Relaxed structures: Ca8Te3SeH8

In Ca8Te3SeH8, every H atom was replaced by F or Cl. Each began in the structure of Ca8Te3SeH8, and the atoms and the lattice relaxed within its symmetry.

Ca8Te3SeH8 (C2/m), relaxed in r2SCAN (VASP):
{"group": "C2/m", "cell": {"a": 11.065, "b": 11.066, "c": 6.648, "beta": 114.44}, "sites": [["Ca", "4i", 0.1737, 0, 0.7113], ["Ca", "4i", 0.1776, 0.5, 0.6979], ["Ca", "8j", 0.0742, 0.2464, 0.2957], ["H", "4h", 0, 0.1232, 0.5], ["H", "4h", 0, 0.3734, 0.5], ["H", "8j", 0.2493, 0.1248, 0.504], ["Se", "2a", 0, 0, 0], ["Te", "2b", 0, 0.5, 0], ["Te", "4e", 0.25, 0.25, 0]]}

Ca8Te3SeF8 (C2/m), relaxed in PBEsol (GPAW):
{"group": "C2/m", "cell": {"a": 11.001, "b": 11.0, "c": 6.739, "beta": 113.98}, "sites": [["Ca", "4i", 0.1748, 0, 0.7114], ["Ca", "4i", 0.1779, 0.5, 0.7022], ["Ca", "8j", 0.0735, 0.2473, 0.2932], ["F", "4h", 0, 0.1236, 0.5], ["F", "4h", 0, 0.3739, 0.5], ["F", "8j", 0.2493, 0.1248, 0.5021], ["Se", "2a", 0, 0, 0], ["Te", "2b", 0, 0.5, 0], ["Te", "4e", 0.25, 0.25, 0]]}

Ca8Te3SeCl8 (C2/m), unstable to distortion according to a learned potential, relaxed in PBEsol (GPAW):
{"group": "C2/m", "cell": {"a": 12.874, "b": 12.237, "c": 7.117, "beta": 105.61}, "sites": [["Ca", "4i", 0.1502, 0, 0.7517], ["Ca", "4i", 0.1566, 0.5, 0.7317], ["Ca", "8j", 0.094, 0.2491, 0.2641], ["Cl", "4h", 0, 0.1262, 0.5], ["Cl", "4h", 0, 0.3725, 0.5], ["Cl", "8j", 0.249, 0.1225, 0.5058], ["Se", "2a", 0, 0, 0], ["Te", "2b", 0, 0.5, 0], ["Te", "4e", 0.25, 0.25, 0]]}

Ca8Te3SeF8 (C2/m), held on the lattice of Ca8Te3SeH8, relaxed in r2SCAN (VASP):
{"group": "C2/m", "cell": {"a": 11.064, "b": 11.067, "c": 6.647, "beta": 114.44}, "sites": [["Ca", "4i", 0.1748, 0, 0.712], ["Ca", "4i", 0.1779, 0.5, 0.7025], ["Ca", "8j", 0.0735, 0.2472, 0.2929], ["F", "4h", 0, 0.1235, 0.5], ["F", "4h", 0, 0.3738, 0.5], ["F", "8j", 0.2493, 0.1248, 0.5023], ["Se", "2a", 0, 0, 0], ["Te", "2b", 0, 0.5, 0], ["Te", "4e", 0.25, 0.25, 0]]}

Ca8Te3SeF8 (C2/m), held on the lattice of Ca8Te3SeH8, relaxed in PBEsol (GPAW):
{"group": "C2/m", "cell": {"a": 10.957, "b": 10.958, "c": 6.529, "beta": 114.66}, "sites": [["Ca", "4i", 0.175, 0, 0.713], ["Ca", "4i", 0.1781, 0.5, 0.7028], ["Ca", "8j", 0.0733, 0.2471, 0.2922], ["F", "4h", 0, 0.1235, 0.5], ["F", "4h", 0, 0.3738, 0.5], ["F", "8j", 0.2494, 0.1248, 0.5027], ["Se", "2a", 0, 0, 0], ["Te", "2b", 0, 0.5, 0], ["Te", "4e", 0.25, 0.25, 0]]}
